Crystal record: Zr2Si6C5Ge3 (P3m1)

This crystal was modelled from Sn2Si6C5Ge3 (P3m1; itself made from SiC by substitution) by replacing Sn by Zr.

Method
rev-vdW-DF2: plane-wave DFT (VASP), gave the structure

Computing times, on virtual CPUs of a shared server
Method | k-points | One run
rev-vdW-DF2 (VASP) | 12×12×1 | 3.2 min on 8 CPUs
One run is the wall time to compute the 16-atom cell from scratch, at fixed geometry with those k-points, plus any analysis of its bands, orbitals and charges, which differs between methods.

A machine-learned potential finds that this structure, once disturbed, distorts and gains at least 185 meV per atom. The density of states is a broadened average over interpolated bands, and can be 20% or more from the value at the Fermi level itself. The formation energy's elemental references include diamond-cubic C.

Structure
The crystal is trigonal (P3m1). Its primitive cell in extended XYZ format, in Å:
16
Lattice="2.8282 0 -1.6328 -2.8282 0 -1.6328 0 25.4291 0" pbc="T T T"
C 0.943 2.849 -1.633
C -0.943 5.349 -1.633
C -0.943 0.353 -1.633
C 0 23.272 0
C -0.943 12.412 -1.633
Si 0.943 4.765 -1.633
Si -0.943 7.258 -1.633
Si -0.943 2.263 -1.633
Si 0 25.199 0
Si 0.943 18.995 -1.633
Si -0.943 22.703 -1.633
Ge 0 8.74 0
Ge 0.943 16.632 -1.633
Ge -0.943 20.308 -1.633
Zr 0 11.521 0
Zr -0.943 14.507 -1.633

Stability
In rev-vdW-DF2 it is unstable against its elements.

Properties
Formation energy (eV/atom): rev-vdW-DF2 gives 0.053
Volume per atom (Å³): rev-vdW-DF2 gives 14.68
Density of states within 0.4 eV of E_F (states/eV per atom): rev-vdW-DF2 gives 0.25

It has no band gap in rev-vdW-DF2, and the states at the Fermi level are mainly Zr d and Ge p. The tight-binding model GFN1-xTB has no result, as it failed a test of convergence.